Relaxed structures: Hf2MnFeIr2Al2

In Hf2MnFeIr2Al2, one Mn atom in 4 was replaced by V or Zn. All runs used one cell of 32 atoms, in which the atoms and the lattice relaxed.

Hf2MnFeIr2Al2 (P-4m2), spin-polarized, relaxed in r2SCAN:
{"group": "P-4m2", "cell": {"a": 4.404, "c": 6.327}, "sites": [["Al", "2g", 0, 0.5, 0.7396], ["Fe", "1c", 0.5, 0.5, 0.5], ["Hf", "2g", 0, 0.5, 0.2599], ["Ir", "1b", 0.5, 0.5, 0], ["Ir", "1d", 0, 0, 0.5], ["Mn", "1a", 0, 0, 0]]}

V substituting for Mn in Hf2MnFeIr2Al2 (P-4m2), 1 in 4, spin-polarized, relaxed in r2SCAN:
{"group": "I-4m2", "cell": {"a": 8.774, "c": 12.747}, "sites": [["Al", "8i", 0, 0.2493, 0.6314], ["Al", "8i", 0, 0.2499, 0.1298], ["Fe", "8h", 0.25, 0.25, 0.75], ["Hf", "8i", 0, 0.2489, 0.3688], ["Hf", "8i", 0, 0.2504, 0.8714], ["Ir", "2c", 0, 0.5, 0.25], ["Ir", "2d", 0, 0.5, 0.75], ["Ir", "4e", 0, 0, 0.2474], ["Ir", "8g", 0.248, 0.248, 0.5], ["Mn", "2b", 0, 0, 0.5], ["Mn", "4f", 0, 0.5, 0.0009], ["V", "2a", 0, 0, 0]]}

V substituting for Mn in Hf2MnFeIr2Al2 (P-4m2), 1 in 4, spin-polarized, relaxed in PBEsol (doubtful):
{"group": "I-4m2", "cell": {"a": 8.705, "c": 12.31}, "sites": [["Al", "8i", 0, 0.2498, 0.6241], ["Al", "8i", 0, 0.2547, 0.1269], ["Fe", "8h", 0.2498, 0.2502, 0.25], ["Hf", "8i", 0, 0.2503, 0.3747], ["Hf", "8i", 0, 0.2538, 0.8728], ["Ir", "2c", 0, 0.5, 0.25], ["Ir", "2d", 0, 0.5, 0.75], ["Ir", "4e", 0, 0, 0.2491], ["Ir", "8g", 0.2491, 0.2491, 0], ["Mn", "2b", 0, 0, 0.5], ["Mn", "4f", 0, 0.5, 0.0002], ["V", "2a", 0, 0, 0]]}

Zn substituting for Mn in Hf2MnFeIr2Al2 (P-4m2), 1 in 4, spin-polarized, relaxed in r2SCAN:
{"group": "I-4m2", "cell": {"a": 8.815, "c": 12.615}, "sites": [["Al", "8i", 0, 0.2487, 0.1287], ["Al", "8i", 0, 0.2509, 0.6311], ["Fe", "8h", 0.2495, 0.2505, 0.75], ["Hf", "8i", 0, 0.2489, 0.8716], ["Hf", "8i", 0, 0.2506, 0.3694], ["Ir", "2c", 0, 0.5, 0.25], ["Ir", "2d", 0, 0.5, 0.75], ["Ir", "4e", 0, 0, 0.2507], ["Ir", "8g", 0.2474, 0.2474, 0.5], ["Mn", "2b", 0, 0, 0.5], ["Mn", "4f", 0, 0.5, 0.5], ["Zn", "2a", 0, 0, 0]]}

Zn substituting for Mn in Hf2MnFeIr2Al2 (P-4m2), 1 in 4, spin-polarized, relaxed in PBEsol:
{"group": "I-4m2", "cell": {"a": 8.705, "c": 12.28}, "sites": [["Al", "8i", 0, 0.2497, 0.6239], ["Al", "8i", 0, 0.2554, 0.1267], ["Fe", "8h", 0.2496, 0.2504, 0.75], ["Hf", "8i", 0, 0.2491, 0.3752], ["Hf", "8i", 0, 0.2543, 0.8734], ["Ir", "2c", 0, 0.5, 0.25], ["Ir", "2d", 0, 0.5, 0.75], ["Ir", "4e", 0, 0, 0.249], ["Ir", "8g", 0.2495, 0.2495, 0], ["Mn", "2b", 0, 0, 0.5], ["Mn", "4f", 0, 0.5, 0.5001], ["Zn", "2a", 0, 0, 0]]}
